Computed properties of Ti3SiGe4 (P3m1)

This crystal was built from Sn3SiGe4 (P3m1; itself made from Ge by substitution) by replacing Sn by Ti.

Method
Structure relaxed by r2SCAN in the program VASP. Also run on that structure: MS2 (VASP). Relaxed separately: PBEsol (VASP).

Computing times, on virtual CPUs of a shared server
Method | k-points | One run
r2SCAN (VASP) | 10×10×3 | not given
r2SCAN (GPAW) | 10×10×3 | 17 min on 8 CPUs
PBEsol (VASP) | 10×10×3 | not given
MS2 (VASP) | 10×10×3 | not given
One run is the wall time to compute the 8-atom cell from scratch, at fixed geometry with those k-points, plus any analysis of its bands, orbitals and charges, which differs between methods.

A machine-learned potential finds that this structure, once disturbed, distorts and gains at least 689 meV per atom.

Structure
The crystal is trigonal (P3m1). Its primitive cell in JSON:
{"lattice_angstrom": [[2.0244, -3.5064, 0.0], [-4.0489, 0.0, 0.0], [0.0, 0.0, -13.7337]], "species": ["Si", "Ge", "Ge", "Ge", "Ge", "Ti", "Ti", "Ti"], "fractional": [[0.3333, 0.6667, 0.6642], [0.0, 0.0, 0.4113], [0.0, 0.0, 0.0914], [0.6667, 0.3333, 0.1544], [0.3333, 0.6667, 0.836], [0.0, 0.0, 0.5955], [0.0, 0.0, 0.9045], [0.6667, 0.3333, 0.3426]]}

Properties
Band gap (eV): r2SCAN gives 0.23, PBEsol gives 0.00, MS2 gives 0.14
Formation energy (eV/atom): r2SCAN gives 0.372, PBEsol gives 0.470
Volume per atom (Å³): r2SCAN gives 24.37, PBEsol gives 23.68

The machine-learned potential PET-MAD-S 1.6 has no result, as it relaxes the crystal to another structure.

Stability
In r2SCAN it is unstable against its elements.